Relaxed structures: PdCu3

In PdCu3, one Pd atom in 8 was replaced by Y or Lu. All runs used one cell of 32 atoms, in which the atoms and the lattice relaxed.

Y substituting for Pd in PdCu3 (Pm-3m), 1 in 8, relaxed in r2SCAN:
{"group": "Pm-3m", "cell": {"a": 7.421}, "sites": [["Cu", "12i", 0, 0.259, 0.259], ["Cu", "12j", 0.2517, 0.2517, 0.5], ["Pd", "1b", 0.5, 0.5, 0.5], ["Pd", "3c", 0, 0.5, 0.5], ["Pd", "3d", 0, 0, 0.5], ["Y", "1a", 0, 0, 0]]}

Y substituting for Pd in PdCu3 (Pm-3m), 1 in 8, relaxed in PBEsol:
{"group": "Pm-3m", "cell": {"a": 7.38}, "sites": [["Cu", "12i", 0, 0.2584, 0.2584], ["Cu", "12j", 0.2516, 0.2516, 0.5], ["Pd", "1b", 0.5, 0.5, 0.5], ["Pd", "3c", 0, 0.5, 0.5], ["Pd", "3d", 0, 0, 0.5], ["Y", "1a", 0, 0, 0]]}

Y substituting for Pd in PdCu3 (Pm-3m), 1 in 8, relaxed in r2SCAN+SOC:
{"group": "Pm-3m", "cell": {"a": 7.421}, "sites": [["Cu", "12i", 0, 0.259, 0.259], ["Cu", "12j", 0.2517, 0.2517, 0.5], ["Pd", "1b", 0.5, 0.5, 0.5], ["Pd", "3c", 0, 0.5, 0.5], ["Pd", "3d", 0, 0, 0.5], ["Y", "1a", 0, 0, 0]]}

Y substituting for Pd in PdCu3 (Pm-3m), 1 in 8, relaxed in HSE06:
{"group": "Pm-3m", "cell": {"a": 7.506}, "sites": [["Cu", "12i", 0, 0.2594, 0.2594], ["Cu", "12j", 0.2519, 0.2519, 0.5], ["Pd", "1b", 0.5, 0.5, 0.5], ["Pd", "3c", 0, 0.5, 0.5], ["Pd", "3d", 0, 0, 0.5], ["Y", "1a", 0, 0, 0]]}

Lu substituting for Pd in PdCu3 (Pm-3m), 1 in 8, relaxed in r2SCAN:
{"group": "Pm-3m", "cell": {"a": 7.403}, "sites": [["Cu", "12i", 0, 0.2568, 0.2568], ["Cu", "12j", 0.2514, 0.2514, 0.5], ["Lu", "1a", 0, 0, 0], ["Pd", "1b", 0.5, 0.5, 0.5], ["Pd", "3c", 0, 0.5, 0.5], ["Pd", "3d", 0, 0, 0.5]]}

Lu substituting for Pd in PdCu3 (Pm-3m), 1 in 8, relaxed in PBEsol:
{"group": "Pm-3m", "cell": {"a": 7.366}, "sites": [["Cu", "12i", 0, 0.2566, 0.2566], ["Cu", "12j", 0.2513, 0.2513, 0.5], ["Lu", "1a", 0, 0, 0], ["Pd", "1b", 0.5, 0.5, 0.5], ["Pd", "3c", 0, 0.5, 0.5], ["Pd", "3d", 0, 0, 0.5]]}

Lu substituting for Pd in PdCu3 (Pm-3m), 1 in 8, relaxed in r2SCAN+SOC:
{"group": "Pm-3m", "cell": {"a": 7.403}, "sites": [["Cu", "12i", 0, 0.2567, 0.2567], ["Cu", "12j", 0.2514, 0.2514, 0.5], ["Lu", "1a", 0, 0, 0], ["Pd", "1b", 0.5, 0.5, 0.5], ["Pd", "3c", 0, 0.5, 0.5], ["Pd", "3d", 0, 0, 0.5]]}

Lu substituting for Pd in PdCu3 (Pm-3m), 1 in 8, relaxed in HSE06:
{"group": "Pm-3m", "cell": {"a": 7.492}, "sites": [["Cu", "12i", 0, 0.2578, 0.2578], ["Cu", "12j", 0.2517, 0.2517, 0.5], ["Lu", "1a", 0, 0, 0], ["Pd", "1b", 0.5, 0.5, 0.5], ["Pd", "3c", 0, 0.5, 0.5], ["Pd", "3d", 0, 0, 0.5]]}
